Relaxed structures: MgPbC2N4

One point defect at a time was put into MgPbC2N4: C vacancy; Mg vacancy. The perfect cell has 32 atoms. Its lattice was held, and the atoms relaxed.

A neutral C vacancy in MgPbC2N4 (C2/m), 32-atom cell, spin-polarized, relaxed in PBE (VASP):
31
Lattice="0 7.1187 0 1.3607 -3.5593 -6.3688 -10.0063 0 -0.0853" pbc="T T T"
Pb -8.579 0 -6.448
Pb 1.314 3.559 -6.291
N -7.71 -1.736 -4.738
N -7.71 1.736 -4.738
N -2.701 0 -4.627
C -1.489 0 -4.599
C -6.491 -1.801 -4.519
N -0.229 0 -4.548
C -6.491 1.801 -4.519
N -5.283 -1.871 -4.289
N -5.283 1.871 -4.289
N -2.501 3.559 -4.338
C -1.299 3.559 -4.21
N -0.04 3.559 -4.109
Mg 0.58 -1.617 -3.294
Mg 0.58 1.617 -3.294
Mg -4.337 0 -3.235
Mg -4.25 3.559 -3.24
N -8.509 0 -2.206
C -7.272 0 -2.089
N -7.591 3.559 -2.13
N -6.44 3.559 -2.054
N -3.436 1.777 -2.044
N -3.436 5.341 -2.044
N -6.055 0 -1.941
C -2.207 1.773 -1.881
C -2.207 5.345 -1.881
N -0.98 1.756 -1.729
N -0.98 5.363 -1.729
Pb -5.064 1.655 -0.094
Pb -5.064 5.464 -0.094

A neutral Mg vacancy in MgPbC2N4 (C2/m), 32-atom cell, relaxed in PBE (VASP):
{"group": "C2/m", "cell": {"a": 13.025, "b": 7.119, "c": 10.007, "beta": 101.57}, "sites": [["C", "4i", 0.1052, 0, 0.2443], ["C", "4i", 0.118, 0.5, 0.2381], ["C", "8j", 0.1106, 0.2313, 0.7493], ["Mg", "2c", 0, 0, 0.5], ["Mg", "4g", 0, 0.2536, 0], ["N", "4i", 0.0861, 0, 0.1182], ["N", "4i", 0.092, 0.5, 0.1103], ["N", "4i", 0.123, 0, 0.3703], ["N", "4i", 0.1415, 0.5, 0.3621], ["N", "8j", 0.0982, 0.2099, 0.6267], ["N", "8j", 0.1232, 0.249, 0.8766], ["Pb", "4f", 0.25, 0.25, 0.5], ["Pb", "4i", 0.2446, 0.5, 0.9926]]}
